Relaxed structures: Sn

The crystal structure of Sn was changed from diamond to Ia-3 or hcp. The composition was held, and the atoms and the lattice relaxed within each structure's symmetry.

Sn (Ia-3), relaxed in r2SCAN (VASP):
{"group": "Ia-3", "cell": {"a": 8.018}, "sites": [["Sn", "16c", 0.1479, 0.1479, 0.1479]]}

Sn (Ia-3), relaxed in LAK (VASP):
{"group": "Ia-3", "cell": {"a": 8.257}, "sites": [["Sn", "16c", 0.1494, 0.1494, 0.1494]]}

Sn (P63/mmc), relaxed in LAK (VASP):
{"group": "P6_3/mmc", "cell": {"a": 3.509, "c": 5.54}, "sites": [["Sn", "2c", "1/3", "2/3", 0.25]]}
